Computed properties of InB3P4 (Amm2)

InB3P4 was modelled from AlB3N4 (Amm2; itself made from BN by substitution) by replacing N by P, then replacing Al by In.

Structure relaxed by rVV10 in a DFT program.

Computing times, on virtual CPUs of a shared Intel Xeon (Granite Rapids) server
Method | k-points | One run
rVV10 | 10×4×4 | 3.4 min on 1 CPU
r2SCAN | 10×4×4 | 1.9 min on 1 CPU
HSE06 | 5×2×2 | 10 min on 1 CPU
One run is the wall time to compute the 16-atom cell from scratch, at fixed geometry with those k-points, plus any analysis of its bands, orbitals and charges, which differs between methods.

A machine-learned potential finds that this structure, once disturbed, distorts and gains at least 392 meV per atom. The density of states is a broadened average over interpolated bands, and can be 20% or more from the value at the Fermi level itself. The formation energy's elemental references include orthorhombic P. The geometry comes from the rVV10 functional, which tends to make lattice constants too large, by up to about 3%.

Property | rVV10
Formation energy (eV/atom) | 0.417
Volume per atom (Å³) | 19.70
Density of states within 0.4 eV of E_F (states/eV per atom) | 0.10

It has no band gap in rVV10, and the states at the Fermi level are mainly B p and P p.

In rVV10 it is unstable against its elements.

{"space_group": "Amm2 (No. 38)", "abc_angstrom": [3.406, 14.806, 12.499], "angles": [90, 90, 90], "sites": [["B", "4d", 0, 0.2485, 0.2482], ["B", "4e", 0.5, 0.2498, 0.4978], ["B", "2a", 0, 0, 0.892], ["B", "2b", 0.5, 0, 0.6902], ["P", "4e", 0.5, 0.2462, 0.1652], ["P", "2a", 0, 0, 0.0325], ["P", "4d", 0, 0.2474, 0.4152], ["P", "2b", 0.5, 0, 0.8322], ["P", "2a", 0, 0, 0.6327], ["P", "2b", 0.5, 0, 0.3309], ["In", "2b", 0.5, 0, 0.1526], ["In", "2a", 0, 0, 0.4509]]}